Relaxed structures: FeNi2Ga

In FeNi2Ga, every Ni atom was replaced by Co, Cu, Pd or Pt. Each began in the structure of FeNi2Ga, and the atoms and the lattice relaxed within its symmetry.

FeNi2Ga (P4/mmm), spin-polarized, relaxed in LDA (our DFT code):
{"group": "P4/mmm", "cell": {"a": 3.523, "c": 3.51}, "sites": [["Fe", "1a", 0, 0, 0], ["Ga", "1c", 0.5, 0.5, 0], ["Ni", "2e", 0, 0.5, 0.5]]}

FeCu2Ga (P4/mmm), spin-polarized, relaxed in LDA (our DFT code) (doubtful):
{"group": "P4/mmm", "cell": {"a": 3.489, "c": 3.708}, "sites": [["Cu", "2e", 0, 0.5, 0.5], ["Fe", "1a", 0, 0, 0], ["Ga", "1c", 0.5, 0.5, 0]]}

FeCu2Ga (P4/mmm), spin-polarized, relaxed in r2SCAN (our DFT code) (doubtful):
{"group": "P4/mmm", "cell": {"a": 3.622, "c": 3.726}, "sites": [["Cu", "2e", 0, 0.5, 0.5], ["Fe", "1a", 0, 0, 0], ["Ga", "1c", 0.5, 0.5, 0]]}

FePd2Ga (P4/mmm), spin-polarized, relaxed in LDA (our DFT code) (doubtful):
{"group": "P4/mmm", "cell": {"a": 3.827, "c": 3.639}, "sites": [["Fe", "1a", 0, 0, 0], ["Ga", "1c", 0.5, 0.5, 0], ["Pd", "2e", 0, 0.5, 0.5]]}

FePd2Ga (P4/mmm), spin-polarized, relaxed in r2SCAN (our DFT code) (doubtful):
{"group": "P4/mmm", "cell": {"a": 3.967, "c": 3.6}, "sites": [["Fe", "1a", 0, 0, 0], ["Ga", "1c", 0.5, 0.5, 0], ["Pd", "2e", 0, 0.5, 0.5]]}

FePt2Ga (P4/mmm), spin-polarized, relaxed in LDA (our DFT code) (doubtful):
{"group": "P4/mmm", "cell": {"a": 3.86, "c": 3.656}, "sites": [["Fe", "1a", 0, 0, 0], ["Ga", "1c", 0.5, 0.5, 0], ["Pt", "2e", 0, 0.5, 0.5]]}

FePt2Ga (P4/mmm), spin-polarized, relaxed in r2SCAN (our DFT code) (doubtful):
{"group": "P4/mmm", "cell": {"a": 3.951, "c": 3.667}, "sites": [["Fe", "1a", 0, 0, 0], ["Ga", "1c", 0.5, 0.5, 0], ["Pt", "2e", 0, 0.5, 0.5]]}

FeCu2Ga (P4/mmm), held on the lattice of FeNi2Ga, spin-polarized, relaxed in PBEsol (VASP) (doubtful):
{"group": "P4/mmm", "cell": {"a": 3.574, "c": 3.539}, "sites": [["Cu", "2e", 0, 0.5, 0.5], ["Fe", "1a", 0, 0, 0], ["Ga", "1c", 0.5, 0.5, 0]]}

FeCu2Ga (P4/mmm), held on the lattice of FeNi2Ga, spin-polarized, relaxed in LDA (our DFT code) (doubtful):
{"group": "P4/mmm", "cell": {"a": 3.523, "c": 3.51}, "sites": [["Cu", "2e", 0, 0.5, 0.5], ["Fe", "1a", 0, 0, 0], ["Ga", "1c", 0.5, 0.5, 0]]}

FeCu2Ga (P4/mmm), held on the lattice of FeNi2Ga, spin-polarized, relaxed in r2SCAN (our DFT code) (doubtful):
{"group": "P4/mmm", "cell": {"a": 3.7, "c": 3.407}, "sites": [["Cu", "2e", 0, 0.5, 0.5], ["Fe", "1a", 0, 0, 0], ["Ga", "1c", 0.5, 0.5, 0]]}
